Monoclinic In2Sb2TeS3Se2 from first principles

This crystal was modelled from InSbS2Se (P21/m) by replacing 25% of the S by Te in an ordered pattern.

How was it computed?
Structure relaxed by r2SCAN+D3(BJ) in our DFT code. Relaxed separately: the hybrid HSE06+D3(BJ) (VASP).

Computing times, on virtual CPUs of a shared AMD EPYC server
Method | k-points | One run
r2SCAN+D3(BJ) (our DFT code) | 4×5×3 | 97 s on 1 CPU
rSCAN (VASP) | 4×5×3 | not given
SCAN+rVV10 (VASP) | 4×5×3 | not given
HSE06+D3(BJ) (VASP) | 3×3×2 | not given
One run is the wall time to compute the 10-atom cell from scratch, at fixed geometry with those k-points, plus any analysis of its bands, orbitals and charges, which differs between methods. Semilocal runs correct the energies, forces and stresses of HSE06+D3(BJ) (VASP) for a coarse k-mesh, and a single run's time leaves them out.

A machine-learned potential finds that this structure, once disturbed, distorts and gains at least 49 meV per atom. Spin-orbit coupling is left out of the properties listed below, though the crystal holds Sb and Te. The formation energy's elemental references include the S8 molecule. HSE06+D3(BJ) (VASP): In tests on layered crystals, this functional made a layer's own lattice about 1% too small, and put the layers about 3% too close. The HSE06+D3(BJ) k-mesh is coarse, which can put its gap about 0.05 eV off.

What does the calculation predict?
Band gap (eV): r2SCAN+D3(BJ) gives 1.08, HSE06+D3(BJ) gives 1.19
Formation energy (eV/atom): r2SCAN+D3(BJ) gives −0.355, HSE06+D3(BJ) gives −0.317
Volume per atom (Å³): r2SCAN+D3(BJ) gives 28.30, HSE06+D3(BJ) gives 26.00
Harmonic-mean electron mass (m_e): r2SCAN+D3(BJ) gives 0.228

In r2SCAN+D3(BJ) the gap is indirect; the valence edge is mainly Se p, S p and Te p; the conduction edge is mainly Sb p. rVV10 in our DFT code disagrees on the band gap, giving 0.74 eV.

What is known of its stability?
At 0 K, r2SCAN+D3(BJ) finds it unstable, with imaginary vibration at the zone centre (down to 90i cm⁻¹).

Where are the atoms?
The crystal is monoclinic (Pm). Its primitive cell in JSON:
{"lattice_angstrom": [[6.3807, 0.0, -0.4269], [0.0, 5.627, 0.0], [-0.7715, 0.0, 7.9332]], "species": ["Te", "S", "S", "S", "Se", "Se", "In", "In", "Sb", "Sb"], "fractional": [[0.8629, 0.75, 0.0638], [0.1096, 0.25, 0.9328], [0.9361, 0.75, 0.6288], [0.075, 0.25, 0.3841], [0.4642, 0.75, 0.2565], [0.5342, 0.25, 0.7329], [0.1301, 0.75, 0.393], [0.8917, 0.25, 0.6257], [0.2465, 0.75, 0.9375], [0.7497, 0.25, 0.0449]]}